Relaxed structures: MgCd2STe2

In MgCd2STe2, every Mg atom was replaced by Be or Hg. Each began in the structure of MgCd2STe2, and the atoms and the lattice relaxed within its symmetry.

MgCd2STe2 (Cm), relaxed in LDA (GPAW):
{"group": "Cm", "cell": {"a": 14.433, "b": 4.357, "c": 6.115, "beta": 114.99}, "sites": [["Cd", "2a", 0.0131, 0, 0.0285], ["Cd", "2a", 0.1683, 0.5, 0.6368], ["Mg", "2a", 0.3172, 0, 0.3368], ["S", "2a", 0.1683, 0, 0.4207], ["Te", "2a", 0.0008, 0.5, 0.7436], ["Te", "2a", 0.3323, 0.5, 0.0836]]}

MgCd2STe2 (Cm), relaxed in SCAN+rVV10 (VASP):
{"group": "Cm", "cell": {"a": 14.648, "b": 4.426, "c": 6.203, "beta": 114.86}, "sites": [["Cd", "2a", 0.0148, 0, 0.031], ["Cd", "2a", 0.1671, 0.5, 0.6389], ["Mg", "2a", 0.3167, 0, 0.3336], ["S", "2a", 0.1705, 0, 0.4213], ["Te", "2a", 0.3322, 0.5, 0.0847], ["Te", "2a", 0.4987, 0, 0.7405]]}

BeCd2STe2 (Cm), relaxed in r2SCAN (VASP):
{"group": "Cm", "cell": {"a": 13.906, "b": 4.243, "c": 6.092, "beta": 114.69}, "sites": [["Be", "2a", 0.317, 0, 0.3394], ["Cd", "2a", 0.0088, 0, 0.0256], ["Cd", "2a", 0.1761, 0.5, 0.6433], ["S", "2a", 0.1837, 0, 0.408], ["Te", "2a", 0.3282, 0.5, 0.1266], ["Te", "2a", 0.4861, 0, 0.707]]}

BeCd2STe2 (Cm), relaxed in PBEsol (VASP):
{"group": "Cm", "cell": {"a": 13.786, "b": 4.202, "c": 6.032, "beta": 114.77}, "sites": [["Be", "2a", 0.3173, 0, 0.3383], ["Cd", "2a", 0.0089, 0, 0.0262], ["Cd", "2a", 0.1758, 0.5, 0.643], ["S", "2a", 0.1836, 0, 0.4085], ["Te", "2a", 0.3284, 0.5, 0.1274], ["Te", "2a", 0.486, 0, 0.7067]]}

BeCd2STe2 (Cm), relaxed in LDA (GPAW):
{"group": "Cm", "cell": {"a": 13.613, "b": 4.149, "c": 5.942, "beta": 114.8}, "sites": [["Be", "2a", 0.3178, 0, 0.338], ["Cd", "2a", 0.0089, 0, 0.0266], ["Cd", "2a", 0.1751, 0.5, 0.6422], ["S", "2a", 0.1831, 0, 0.409], ["Te", "2a", 0.3285, 0.5, 0.1257], ["Te", "2a", 0.4866, 0, 0.7086]]}

HgCd2STe2 (Cm), relaxed in LDA (GPAW):
{"group": "Cm", "cell": {"a": 14.526, "b": 4.383, "c": 6.159, "beta": 115.07}, "sites": [["Cd", "2a", 0.0132, 0, 0.9953], ["Cd", "2a", 0.1658, 0.5, 0.6996], ["Hg", "2a", 0.3216, 0, 0.3058], ["S", "2a", 0.1656, 0, 0.9081], ["Te", "2a", 0.0029, 0.5, 0.2536], ["Te", "2a", 0.331, 0.5, 0.5875]]}

HgCd2STe2 (Cm), relaxed in SCAN+rVV10 (VASP):
{"group": "Cm", "cell": {"a": 14.692, "b": 4.454, "c": 6.227, "beta": 114.68}, "sites": [["Cd", "2a", 0.0146, 0, 0.0345], ["Cd", "2a", 0.165, 0.5, 0.6304], ["Hg", "2a", 0.3238, 0, 0.3344], ["S", "2a", 0.1665, 0, 0.4237], ["Te", "2a", 0.0004, 0.5, 0.7503], ["Te", "2a", 0.3297, 0.5, 0.0767]]}
